Relaxed structures from a DFT study of As on S's site in MoS2 (R3m)

They can include metastable forms and reference structures, such as a clean host or a free molecule. Learned potentials proposed many of the starting structures, and made any amorphous part.

A periodic cell (MoS2), relaxed in r2SCAN+rVV10:
{"group": "R3m", "cell": {"a": 3.175, "c": 18.585}, "sites": [["Mo", "3a", 0, 0, 0], ["S", "3a", 0, 0, 0.2497], ["S", "3a", 0, 0, 0.417]]}

A periodic cell (1 As, 16 Mo and 31 S atoms, charge -1), relaxed in r2SCAN+rVV10:
48
Lattice="6.3508 -3.6667 -6.1949 0 7.3333 -6.1949 6.3508 3.6667 6.1949" pbc="T T T"
Mo 6.352 3.665 -12.382
As 6.355 3.667 -7.961
S 1.589 6.415 -7.743
Mo 6.352 1.819 -6.191
Mo 4.753 4.59 -6.193
Mo 7.952 4.591 -6.19
S 6.351 3.666 -4.669
S 6.351 -1.833 -4.639
S 4.752 0.915 -4.641
S 7.951 0.915 -4.639
S 3.171 3.655 -4.643
S 9.534 3.654 -4.64
S 1.594 6.413 -4.639
S 4.77 6.425 -4.64
S 7.933 6.427 -4.637
S 11.112 6.413 -4.637
S 4.768 -0.917 -1.556
S 7.937 -0.917 -1.554
S 3.177 1.832 -1.554
S 6.351 1.836 -1.561
S 9.526 1.831 -1.555
S 1.589 4.584 -1.555
S 4.767 4.58 -1.56
S 7.935 4.58 -1.561
S 11.116 4.584 -1.556
S 3.173 7.332 -1.553
S 6.351 7.331 -1.554
S 9.531 7.332 -1.556
S 0.001 1.832 -1.548
S 4.764 10.081 -1.547
Mo 3.18 0.002 0.002
Mo 6.352 0.009 -0.005
Mo 9.525 0.003 0.003
Mo 1.593 2.748 0.002
Mo 11.11 2.748 0.001
Mo 4.767 2.751 -0.004
Mo 7.936 2.75 -0.004
Mo 3.183 5.493 -0.005
Mo 6.352 5.495 -0.003
Mo 9.52 5.493 -0.007
Mo 4.767 8.245 0.003
Mo 7.938 8.245 0.001
S 3.183 1.834 1.556
S 6.352 1.836 1.554
S 9.521 1.836 1.557
S 4.766 4.58 1.552
S 7.938 4.58 1.551
S 6.353 7.328 1.555

A periodic cell (1 As, 16 Mo and 31 S atoms, charge -1), relaxed in r2SCAN+rVV10:
48
Lattice="6.3508 -3.6667 -6.1949 0 7.3333 -6.1949 6.3508 3.6667 6.1949" pbc="T T T"
S 6.353 3.667 -7.723
Mo 6.353 1.818 -6.205
Mo 4.754 4.591 -6.201
Mo 7.953 4.591 -6.2
S 6.352 -1.831 -4.652
S 1.592 6.415 -4.65
S 11.113 6.415 -4.651
S 4.766 0.916 -4.646
S 7.939 0.917 -4.645
S 3.182 3.664 -4.644
S 9.524 3.665 -4.643
S 4.768 6.417 -4.642
S 7.938 6.417 -4.643
As 6.352 3.663 -4.43
S 4.771 -0.909 -1.559
S 7.933 -0.91 -1.559
S 3.18 1.833 -1.565
S 6.352 1.829 -1.566
S 9.525 1.833 -1.567
S 1.601 4.583 -1.561
S 4.761 4.584 -1.563
S 7.944 4.584 -1.565
S 11.106 4.583 -1.563
S 3.182 7.322 -1.556
S 6.353 7.333 -1.562
S 9.524 7.323 -1.557
Mo 3.181 0.003 -0.008
Mo 6.353 0.008 0.002
Mo 9.525 0.003 -0.009
Mo 1.595 2.749 -0.009
Mo 11.111 2.749 -0.011
Mo 4.769 2.751 -0.012
Mo 7.936 2.75 -0.014
Mo 3.183 5.495 0.002
Mo 6.353 5.495 -0.013
Mo 9.524 5.495 0
Mo 4.767 8.245 -0.008
Mo 7.939 8.246 -0.008
S 3.182 1.835 1.547
S 6.353 1.839 1.549
S 9.524 1.835 1.545
S 4.771 4.579 1.548
S 7.936 4.579 1.546
S 6.353 7.327 1.547
S 4.763 2.747 4.636
S 7.944 2.748 4.636
S 6.354 5.5 4.634
Mo 6.353 3.666 6.186

A periodic cell (1 As, 16 Mo and 31 S atoms, charge +1), relaxed in r2SCAN+rVV10:
48
Lattice="6.3508 -3.6667 -6.1949 0 7.3333 -6.1949 6.3508 3.6667 6.1949" pbc="T T T"
S 6.35 3.673 -7.696
Mo 6.35 1.804 -6.204
Mo 4.744 4.587 -6.173
Mo 7.957 4.587 -6.175
S 6.35 -1.825 -4.657
S 4.752 0.918 -4.658
S 7.95 0.92 -4.658
S 1.587 6.419 -4.651
S 11.115 6.418 -4.651
S 3.155 3.663 -4.647
S 9.544 3.662 -4.646
S 4.763 6.437 -4.635
S 7.94 6.434 -4.635
As 6.349 3.67 -4.443
S 1.591 -0.912 -1.554
S 3.176 1.826 -1.563
S 6.351 1.826 -1.557
S 9.526 1.825 -1.563
S 1.596 4.575 -1.558
S 4.765 4.572 -1.571
S 7.938 4.572 -1.57
S 11.104 4.575 -1.558
S 3.175 7.329 -1.551
S 6.352 7.339 -1.565
S 9.528 7.329 -1.551
S 4.769 -0.91 -1.538
S 7.932 -0.912 -1.539
Mo 3.178 0.004 0.001
Mo 6.351 0.011 0.015
Mo 9.524 0.003 0
Mo 1.591 2.743 -0.012
Mo 4.767 2.748 -0.02
Mo 7.934 2.747 -0.02
Mo 11.109 2.742 -0.013
Mo 3.185 5.494 -0.013
Mo 6.351 5.494 -0.028
Mo 9.517 5.493 -0.013
Mo 4.767 8.246 -0.011
Mo 7.934 8.245 -0.011
Mo 6.351 10.995 -0.004
S 3.182 1.848 1.543
S 9.52 1.847 1.543
S 6.351 1.859 1.548
S 4.774 4.588 1.533
S 7.927 4.587 1.533
S 6.351 7.331 1.532
S 4.761 2.754 4.64
S 6.351 5.495 4.635

A periodic cell (1 As, 16 Mo and 31 S atoms, atomic moments summing to 0.9 μB), relaxed in r2SCAN+rVV10:
48
Lattice="6.3508 -3.6667 -6.1949 0 7.3333 -6.1949 6.3508 3.6667 6.1949" pbc="T T T"
S 6.353 3.669 -7.71
Mo 6.353 1.81 -6.204
Mo 4.75 4.588 -6.187
Mo 7.955 4.588 -6.186
S 6.353 -1.83 -4.656
S 4.76 0.916 -4.652
S 7.946 0.917 -4.651
S 1.591 6.417 -4.652
S 11.115 6.417 -4.651
S 3.17 3.664 -4.644
S 9.535 3.664 -4.643
S 4.767 6.427 -4.64
S 7.939 6.427 -4.64
As 6.353 3.668 -4.44
S 4.771 -0.911 -1.55
S 7.934 -0.911 -1.55
S 3.179 1.829 -1.565
S 6.353 1.829 -1.563
S 9.527 1.829 -1.566
S 1.601 4.579 -1.56
S 4.764 4.579 -1.566
S 7.941 4.579 -1.567
S 11.106 4.579 -1.56
S 3.179 7.324 -1.553
S 6.353 7.335 -1.562
S 9.526 7.325 -1.554
Mo 3.18 0.002 -0.006
Mo 6.353 0.01 0.006
Mo 9.525 0.002 -0.006
Mo 1.594 2.745 -0.012
Mo 4.769 2.749 -0.017
Mo 7.936 2.749 -0.017
Mo 11.111 2.745 -0.013
Mo 3.185 5.493 -0.005
Mo 6.353 5.494 -0.019
Mo 9.521 5.494 -0.006
Mo 4.767 8.244 -0.009
Mo 7.938 8.244 -0.009
S 3.183 1.84 1.543
S 6.353 1.848 1.548
S 9.523 1.84 1.543
S 4.774 4.582 1.541
S 7.933 4.582 1.54
S 6.353 7.329 1.541
S 4.763 2.749 4.637
S 7.943 2.749 4.637
S 6.353 5.496 4.634
Mo 6.353 3.663 6.187

A periodic cell (1 As, 32 Mo and 63 S atoms, charge -1), relaxed in r2SCAN+rVV10:
96
Lattice="-12.7017 0 0 -6.3508 -11 0 -6.3508 -3.6667 12.3898" pbc="T T T"
Mo -7.94 -8.249 0.002
Mo -4.764 -8.249 0.002
Mo -9.525 -5.499 0.006
Mo -6.352 -5.5 0.003
Mo -3.178 -5.499 0.007
Mo -11.114 -2.751 0.002
Mo -7.939 -2.75 0.003
Mo -4.764 -2.75 0.003
Mo -1.589 -2.751 0.002
Mo -9.526 0 0.002
Mo -6.352 -0.003 0.006
Mo -3.177 0 0.002
Mo -0.001 0 0.003
S -15.876 -9.166 1.556
S -12.702 -9.165 1.554
S -9.529 -9.166 1.556
S -6.352 -9.167 1.558
S -14.288 -6.418 1.555
S -11.116 -6.418 1.555
S -7.938 -6.417 1.559
S -4.765 -6.418 1.559
S -12.702 -3.669 1.556
S -9.527 -3.666 1.559
S -6.351 -3.667 1.558
S -3.176 -3.666 1.559
S -11.115 -0.917 1.558
S -7.94 -0.918 1.559
S -4.763 -0.918 1.559
S -1.588 -0.917 1.558
S -15.872 -11.008 4.645
S -12.701 -11.004 4.642
S -9.531 -11.007 4.645
S -14.29 -8.251 4.646
S -11.112 -8.251 4.646
S -17.469 -8.243 4.645
S -7.934 -8.243 4.644
S -15.88 -5.498 4.642
S -12.701 -5.499 4.646
S -9.522 -5.498 4.642
S -6.351 -5.498 4.643
S -14.298 -2.75 4.644
S -11.105 -2.75 4.644
S -7.936 -2.751 4.643
S -4.764 -2.751 4.644
S -19.052 -11 4.675
Mo -17.454 -10.077 6.199
Mo -14.286 -10.087 6.194
Mo -11.119 -10.087 6.194
Mo -7.95 -10.077 6.198
Mo -15.879 -7.328 6.194
Mo -12.703 -7.333 6.196
Mo -9.526 -7.328 6.194
Mo -6.352 -7.325 6.201
Mo -14.295 -4.585 6.193
Mo -11.109 -4.584 6.194
Mo -7.936 -4.582 6.198
Mo -4.766 -4.582 6.197
Mo -12.702 -1.846 6.198
Mo -9.52 -1.838 6.201
Mo -6.352 -1.836 6.197
Mo -3.182 -1.837 6.2
S -14.292 -8.252 7.747
S -11.112 -8.252 7.747
S -12.702 -5.497 7.747
S -15.878 -11.002 7.753
S -12.702 -11.004 7.753
S -9.525 -11.002 7.752
S -17.467 -8.25 7.753
S -7.937 -8.25 7.753
S -15.88 -5.498 7.752
S -9.524 -5.498 7.753
S -6.351 -5.497 7.754
S -7.936 -2.752 7.755
S -4.766 -2.752 7.753
S -14.29 -2.749 7.752
S -11.113 -2.749 7.753
As -19.053 -11 7.95
S -22.23 -12.835 10.836
S -19.053 -12.84 10.835
S -15.875 -12.835 10.836
S -12.702 -12.834 10.839
S -20.646 -10.08 10.836
S -17.459 -10.08 10.836
S -14.289 -10.082 10.838
S -11.114 -10.083 10.838
S -19.052 -7.332 10.836
S -15.876 -7.334 10.838
S -12.702 -7.334 10.838
S -9.527 -7.334 10.838
S -17.465 -4.584 10.839
S -14.289 -4.585 10.838
S -11.115 -4.585 10.838
S -7.939 -4.584 10.839
Mo -20.641 -11.916 12.385
Mo -17.466 -11.916 12.385
Mo -19.054 -9.168 12.386

A periodic cell (32 Mo and 64 S atoms), relaxed in r2SCAN+rVV10:
96
Lattice="-12.7017 0 0 -6.3508 -11 0 -6.3508 -3.6667 12.3898" pbc="T T T"
Mo -14.289 -8.25 0
Mo -11.114 -8.25 0
Mo -7.939 -8.25 0
Mo -4.763 -8.25 0
Mo -12.702 -5.5 0
Mo -9.526 -5.5 0
Mo -6.351 -5.5 0
Mo -3.175 -5.5 0
Mo -11.114 -2.75 0
Mo -7.939 -2.75 0
Mo -4.763 -2.75 0
Mo -1.588 -2.75 0
Mo -9.526 0 0
Mo -6.351 0 0
Mo -3.175 0 0
Mo 0 0 0
S -15.877 -9.167 1.555
S -12.702 -9.167 1.555
S -9.526 -9.167 1.555
S -6.351 -9.167 1.555
S -14.289 -6.417 1.555
S -11.114 -6.417 1.555
S -7.939 -6.417 1.555
S -4.763 -6.417 1.555
S -12.702 -3.667 1.555
S -9.526 -3.667 1.555
S -6.351 -3.667 1.555
S -3.175 -3.667 1.555
S -11.114 -0.917 1.555
S -7.939 -0.917 1.555
S -4.763 -0.917 1.555
S -1.588 -0.917 1.555
S -19.053 -11 4.641
S -15.877 -11 4.641
S -12.702 -11 4.641
S -9.526 -11 4.641
S -17.465 -8.25 4.641
S -14.289 -8.25 4.641
S -11.114 -8.25 4.641
S -7.939 -8.25 4.641
S -15.877 -5.5 4.641
S -12.702 -5.5 4.641
S -9.526 -5.5 4.641
S -6.351 -5.5 4.641
S -14.289 -2.75 4.641
S -11.114 -2.75 4.641
S -7.939 -2.75 4.641
S -4.763 -2.75 4.641
Mo -17.465 -10.083 6.195
Mo -14.289 -10.083 6.195
Mo -11.114 -10.083 6.195
Mo -7.939 -10.083 6.195
Mo -15.877 -7.333 6.195
Mo -12.702 -7.333 6.195
Mo -9.526 -7.333 6.195
Mo -6.351 -7.333 6.195
Mo -14.289 -4.583 6.195
Mo -11.114 -4.583 6.195
Mo -7.939 -4.583 6.195
Mo -4.763 -4.583 6.195
Mo -12.702 -1.833 6.195
Mo -9.526 -1.833 6.195
Mo -6.351 -1.833 6.195
Mo -3.175 -1.833 6.195
S -19.053 -11 7.75
S -15.877 -11 7.75
S -12.702 -11 7.75
S -9.526 -11 7.75
S -17.465 -8.25 7.75
S -14.289 -8.25 7.75
S -11.114 -8.25 7.75
S -7.939 -8.25 7.75
S -15.877 -5.5 7.75
S -12.702 -5.5 7.75
S -9.526 -5.5 7.75
S -6.351 -5.5 7.75
S -14.289 -2.75 7.75
S -11.114 -2.75 7.75
S -7.939 -2.75 7.75
S -4.763 -2.75 7.75
S -22.228 -12.833 10.836
S -19.053 -12.833 10.836
S -15.877 -12.833 10.836
S -12.702 -12.833 10.836
S -20.64 -10.083 10.836
S -17.465 -10.083 10.836
S -14.289 -10.083 10.836
S -11.114 -10.083 10.836
S -19.053 -7.333 10.836
S -15.877 -7.333 10.836
S -12.702 -7.333 10.836
S -9.526 -7.333 10.836
S -17.465 -4.583 10.836
S -14.289 -4.583 10.836
S -11.114 -4.583 10.836
S -7.939 -4.583 10.836

A periodic cell (16 Mo and 32 S atoms), relaxed in HSE06:
48
Lattice="6.3508 -3.6667 -6.1949 0 7.3333 -6.1949 6.3508 3.6667 6.1949" pbc="T T T"
S 6.35 -1.833 -7.73
S 4.763 0.917 -7.73
S 7.938 0.917 -7.73
S 3.175 3.667 -7.73
S 6.35 3.667 -7.73
S 9.526 3.667 -7.73
S 1.587 6.417 -7.73
S 4.763 6.417 -7.73
S 7.938 6.417 -7.73
S 11.113 6.417 -7.73
Mo 4.763 -0.917 -6.195
Mo 3.176 1.833 -6.195
Mo 6.351 1.833 -6.195
Mo 1.588 4.582 -6.195
Mo 4.763 4.582 -6.195
Mo 7.939 4.583 -6.195
S 6.351 -1.833 -4.659
S 4.763 0.917 -4.659
S 7.939 0.917 -4.659
S 3.176 3.667 -4.659
S 6.351 3.667 -4.659
S 9.526 3.667 -4.659
S 1.588 6.417 -4.659
S 4.763 6.417 -4.659
S 7.939 6.417 -4.659
S 11.114 6.417 -4.659
S 3.175 1.834 -1.535
S 6.35 1.834 -1.535
S 9.526 1.834 -1.535
S 4.763 4.584 -1.535
S 7.938 4.584 -1.535
S 6.35 7.334 -1.535
Mo 0 -0.001 0
Mo 3.176 -0.001 0
Mo 6.351 -0.001 0
Mo 9.527 -0.001 0
Mo 1.588 2.749 0
Mo 4.763 2.749 0
Mo 7.939 2.749 0
Mo 3.176 5.499 0
Mo 6.351 5.499 0
Mo 4.763 8.249 0
S 3.176 1.833 1.536
S 6.351 1.833 1.536
S 9.526 1.833 1.536
S 4.763 4.583 1.536
S 7.939 4.583 1.536
S 6.351 7.333 1.536

A periodic cell (1 As, 16 Mo and 31 S atoms, net moment 1 μB), relaxed in HSE06:
48
Lattice="6.3508 -3.6667 -6.1949 0 7.3333 -6.1949 6.3508 3.6667 6.1949" pbc="T T T"
S 3.175 3.659 -7.73
S 6.353 3.67 -7.691
S 9.53 3.658 -7.729
S 1.591 6.417 -7.733
S 4.771 6.423 -7.726
S 7.933 6.423 -7.726
S 11.113 6.416 -7.733
Mo 6.353 1.809 -6.204
Mo 4.75 4.587 -6.187
Mo 7.956 4.587 -6.186
S 6.353 -1.83 -4.675
S 4.76 0.916 -4.671
S 7.946 0.917 -4.67
S 3.17 3.664 -4.663
S 9.535 3.664 -4.663
S 1.591 6.417 -4.671
S 4.767 6.427 -4.659
S 7.939 6.427 -4.659
S 11.115 6.417 -4.67
As 6.353 3.668 -4.46
S 0.002 1.83 -1.542
S 3.179 1.83 -1.546
S 6.352 1.829 -1.544
S 9.526 1.83 -1.547
S 1.6 4.58 -1.54
S 4.764 4.579 -1.547
S 7.941 4.579 -1.547
S 11.105 4.58 -1.541
S 6.352 7.336 -1.543
Mo 3.181 0.002 -0.006
Mo 6.353 0.009 0.006
Mo 9.526 0.001 -0.006
Mo 1.595 2.744 -0.012
Mo 4.769 2.748 -0.017
Mo 7.937 2.748 -0.017
Mo 11.112 2.744 -0.013
Mo 3.185 5.492 -0.005
Mo 6.353 5.493 -0.019
Mo 9.522 5.493 -0.006
Mo 4.768 8.244 -0.009
Mo 7.938 8.244 -0.009
S 3.183 1.84 1.524
S 6.353 1.848 1.528
S 9.523 1.84 1.524
S 4.774 4.582 1.522
S 7.933 4.582 1.521
S 6.353 7.329 1.522
Mo 6.353 3.662 6.187

A periodic cell (1 As, 16 Mo and 31 S atoms, charge -1), relaxed in HSE06:
48
Lattice="6.3508 -3.6667 -6.1949 0 7.3333 -6.1949 6.3508 3.6667 6.1949" pbc="T T T"
S 6.353 -1.833 -7.737
S 6.353 3.668 -7.704
S 1.592 6.416 -7.734
S 11.114 6.415 -7.735
Mo 6.353 1.817 -6.205
Mo 4.754 4.59 -6.201
Mo 7.953 4.59 -6.2
S 6.352 -1.831 -4.672
S 4.766 0.916 -4.665
S 7.939 0.917 -4.664
S 3.182 3.664 -4.663
S 9.524 3.665 -4.662
S 1.592 6.415 -4.669
S 4.769 6.417 -4.662
S 7.938 6.417 -4.662
S 11.114 6.415 -4.67
As 6.352 3.663 -4.449
S 4.771 -0.908 -1.54
S 7.933 -0.909 -1.54
S 3.18 1.834 -1.546
S 6.351 1.83 -1.547
S 9.524 1.834 -1.548
S 1.6 4.584 -1.542
S 4.761 4.585 -1.544
S 7.943 4.585 -1.546
S 11.105 4.584 -1.544
S 3.181 7.323 -1.537
S 6.353 7.333 -1.543
S 9.524 7.323 -1.538
Mo 3.181 0.002 -0.008
Mo 6.353 0.008 0.001
Mo 9.525 0.002 -0.009
Mo 1.595 2.748 -0.009
Mo 4.769 2.75 -0.012
Mo 7.936 2.749 -0.014
Mo 11.112 2.748 -0.011
Mo 3.183 5.494 0.002
Mo 6.353 5.494 -0.013
Mo 9.524 5.494 0
Mo 4.767 8.244 -0.008
Mo 7.94 8.245 -0.008
S 3.182 1.835 1.528
S 6.354 1.839 1.53
S 9.524 1.835 1.526
S 4.771 4.579 1.529
S 7.936 4.579 1.527
S 6.353 7.327 1.528
Mo 6.353 3.665 6.186

A periodic cell (1 As, 16 Mo and 31 S atoms, charge +1), relaxed in HSE06:
48
Lattice="6.3508 -3.6667 -6.1949 0 7.3333 -6.1949 6.3508 3.6667 6.1949" pbc="T T T"
S 6.351 -1.838 -7.735
S 3.177 3.663 -7.727
S 6.35 3.674 -7.677
S 9.525 3.663 -7.727
S 1.591 6.422 -7.73
S 4.769 6.424 -7.714
S 7.932 6.422 -7.715
S 11.111 6.422 -7.73
Mo 6.35 1.803 -6.204
Mo 4.745 4.586 -6.173
Mo 7.957 4.586 -6.175
S 6.351 -1.825 -4.676
S 4.752 0.918 -4.677
S 7.95 0.92 -4.677
S 3.155 3.663 -4.666
S 9.544 3.662 -4.665
S 1.587 6.419 -4.67
S 4.763 6.437 -4.654
S 7.94 6.434 -4.654
S 11.115 6.418 -4.67
As 6.349 3.67 -4.462
S 4.764 4.572 -1.551
S 7.937 4.573 -1.551
S 3.175 1.827 -1.543
S 6.35 1.827 -1.538
S 9.525 1.826 -1.544
S 1.596 4.576 -1.539
S 11.104 4.575 -1.539
S 6.351 7.34 -1.546
Mo 3.179 0.003 0.001
Mo 6.351 0.01 0.015
Mo 9.524 0.002 0
Mo 1.592 2.742 -0.012
Mo 4.767 2.748 -0.02
Mo 7.934 2.747 -0.02
Mo 11.11 2.741 -0.013
Mo 3.185 5.493 -0.013
Mo 6.351 5.493 -0.028
Mo 9.517 5.492 -0.013
Mo 4.768 8.245 -0.011
Mo 7.934 8.244 -0.011
Mo 6.351 10.994 -0.004
S 3.182 1.848 1.524
S 9.52 1.847 1.524
S 6.351 1.859 1.529
S 4.774 4.588 1.514
S 7.927 4.587 1.513
S 6.351 7.331 1.513

A periodic cell (16 Mo and 32 S atoms), relaxed in DD-RSH-CAM:
48
Lattice="6.3508 -3.6667 -6.1949 0 7.3333 -6.1949 6.3508 3.6667 6.1949" pbc="T T T"
S 6.35 -1.833 -7.73
S 4.763 0.917 -7.73
S 7.938 0.918 -7.73
S 3.175 3.667 -7.73
S 6.35 3.668 -7.73
S 9.526 3.668 -7.73
S 1.587 6.417 -7.73
S 4.763 6.418 -7.73
S 7.938 6.418 -7.73
S 11.113 6.417 -7.73
Mo 4.763 -0.917 -6.195
Mo 3.176 1.833 -6.195
Mo 6.351 1.833 -6.195
Mo 1.588 4.582 -6.195
Mo 4.763 4.582 -6.195
Mo 7.939 4.583 -6.195
S 6.351 -1.833 -4.659
S 4.763 0.917 -4.659
S 7.939 0.917 -4.659
S 3.176 3.667 -4.659
S 6.351 3.667 -4.659
S 9.526 3.667 -4.659
S 1.588 6.417 -4.659
S 4.763 6.417 -4.659
S 7.939 6.417 -4.659
S 11.114 6.417 -4.659
S 3.175 1.834 -1.535
S 6.35 1.834 -1.535
S 9.526 1.834 -1.535
S 4.763 4.584 -1.535
S 7.938 4.584 -1.535
S 6.35 7.334 -1.535
Mo 0 -0.001 0
Mo 3.176 -0.001 0
Mo 6.351 -0.001 0
Mo 9.527 -0.001 0
Mo 1.588 2.749 0
Mo 4.763 2.749 0
Mo 7.939 2.749 0
Mo 3.176 5.499 0
Mo 6.351 5.499 0
Mo 4.763 8.249 0
S 3.176 1.833 1.535
S 6.351 1.833 1.535
S 9.526 1.833 1.535
S 4.763 4.583 1.535
S 7.939 4.583 1.535
S 6.351 7.333 1.535

A periodic cell (1 As, 16 Mo and 31 S atoms, net moment 1 μB), relaxed in DD-RSH-CAM:
48
Lattice="6.3508 -3.6667 -6.1949 0 7.3333 -6.1949 6.3508 3.6667 6.1949" pbc="T T T"
S 3.175 3.659 -7.729
S 6.353 3.67 -7.691
S 9.53 3.658 -7.729
S 1.591 6.417 -7.733
S 4.771 6.423 -7.726
S 7.933 6.423 -7.726
S 11.113 6.416 -7.733
Mo 6.353 1.809 -6.204
Mo 4.75 4.587 -6.187
Mo 7.956 4.587 -6.186
S 6.353 -1.83 -4.675
S 4.76 0.916 -4.671
S 7.946 0.917 -4.671
S 3.17 3.664 -4.663
S 9.535 3.664 -4.663
S 1.591 6.417 -4.671
S 4.767 6.427 -4.66
S 7.939 6.427 -4.66
S 11.115 6.417 -4.671
As 6.353 3.668 -4.46
S 0.002 1.83 -1.542
S 3.179 1.83 -1.546
S 6.352 1.83 -1.543
S 9.526 1.83 -1.546
S 1.6 4.58 -1.54
S 4.764 4.58 -1.546
S 7.941 4.58 -1.547
S 11.105 4.58 -1.541
S 6.352 7.336 -1.542
Mo 3.181 0.002 -0.006
Mo 6.353 0.009 0.006
Mo 9.526 0.001 -0.006
Mo 1.595 2.744 -0.012
Mo 4.769 2.748 -0.017
Mo 7.937 2.748 -0.017
Mo 11.112 2.744 -0.013
Mo 3.185 5.492 -0.005
Mo 6.353 5.493 -0.019
Mo 9.522 5.493 -0.006
Mo 4.768 8.243 -0.009
Mo 7.938 8.244 -0.009
S 3.183 1.84 1.524
S 6.353 1.848 1.528
S 9.523 1.84 1.523
S 4.774 4.582 1.522
S 7.933 4.582 1.521
S 6.353 7.329 1.521
Mo 6.353 3.662 6.187

A periodic cell (1 As, 16 Mo and 31 S atoms, charge -1), relaxed in DD-RSH-CAM:
48
Lattice="6.3508 -3.6667 -6.1949 0 7.3333 -6.1949 6.3508 3.6667 6.1949" pbc="T T T"
S 6.353 -1.833 -7.736
S 3.173 3.657 -7.733
S 6.353 3.668 -7.703
S 1.592 6.416 -7.734
S 11.114 6.415 -7.734
Mo 6.353 1.817 -6.205
Mo 4.754 4.59 -6.201
Mo 7.953 4.59 -6.2
S 6.352 -1.831 -4.672
S 4.766 0.916 -4.666
S 7.939 0.917 -4.664
S 3.182 3.664 -4.663
S 9.524 3.665 -4.662
S 1.592 6.415 -4.67
S 4.768 6.417 -4.662
S 7.938 6.417 -4.662
S 11.114 6.415 -4.67
As 6.352 3.663 -4.449
S 4.771 -0.908 -1.539
S 7.933 -0.909 -1.54
S 3.18 1.834 -1.545
S 6.351 1.83 -1.547
S 9.524 1.834 -1.547
S 1.6 4.584 -1.542
S 4.761 4.585 -1.544
S 7.943 4.585 -1.545
S 11.105 4.584 -1.543
S 3.181 7.323 -1.536
S 6.352 7.333 -1.543
Mo 3.181 0.002 -0.008
Mo 6.353 0.008 0.001
Mo 9.525 0.002 -0.009
Mo 1.595 2.748 -0.009
Mo 4.769 2.75 -0.012
Mo 7.936 2.749 -0.014
Mo 11.112 2.748 -0.011
Mo 3.183 5.494 0.002
Mo 6.353 5.494 -0.013
Mo 9.524 5.494 0
Mo 4.767 8.244 -0.008
Mo 7.94 8.245 -0.008
S 3.182 1.835 1.527
S 6.354 1.84 1.529
S 9.524 1.835 1.525
S 4.771 4.579 1.529
S 7.936 4.579 1.527
S 6.353 7.327 1.527
Mo 6.353 3.665 6.186

A periodic cell (1 As, 16 Mo and 31 S atoms, charge +1), relaxed in DD-RSH-CAM:
48
Lattice="6.3508 -3.6667 -6.1949 0 7.3333 -6.1949 6.3508 3.6667 6.1949" pbc="T T T"
S 6.351 -1.838 -7.735
S 3.177 3.663 -7.726
S 6.35 3.674 -7.676
S 9.525 3.663 -7.726
S 1.591 6.422 -7.729
S 4.769 6.424 -7.713
S 7.932 6.422 -7.714
S 11.111 6.422 -7.73
Mo 6.35 1.803 -6.204
Mo 4.745 4.586 -6.173
Mo 7.957 4.586 -6.175
S 6.351 -1.825 -4.676
S 4.752 0.918 -4.677
S 7.95 0.92 -4.677
S 3.155 3.663 -4.666
S 9.544 3.662 -4.666
S 1.587 6.419 -4.67
S 4.763 6.437 -4.654
S 7.94 6.434 -4.654
S 11.115 6.418 -4.67
As 6.349 3.67 -4.462
S 4.764 4.573 -1.551
S 7.937 4.573 -1.55
S 3.175 1.827 -1.543
S 6.35 1.827 -1.538
S 9.525 1.826 -1.544
S 1.596 4.576 -1.538
S 11.104 4.575 -1.538
S 6.351 7.34 -1.546
Mo 3.179 0.003 0.001
Mo 6.351 0.01 0.015
Mo 9.524 0.002 0
Mo 1.592 2.742 -0.012
Mo 4.767 2.748 -0.02
Mo 7.934 2.747 -0.02
Mo 11.11 2.741 -0.013
Mo 3.185 5.493 -0.013
Mo 6.351 5.493 -0.028
Mo 9.517 5.492 -0.013
Mo 4.768 8.245 -0.011
Mo 7.934 8.244 -0.011
Mo 6.351 10.994 -0.004
S 3.182 1.848 1.524
S 9.52 1.847 1.523
S 6.351 1.859 1.529
S 4.774 4.588 1.513
S 7.927 4.587 1.513
S 6.351 7.331 1.512
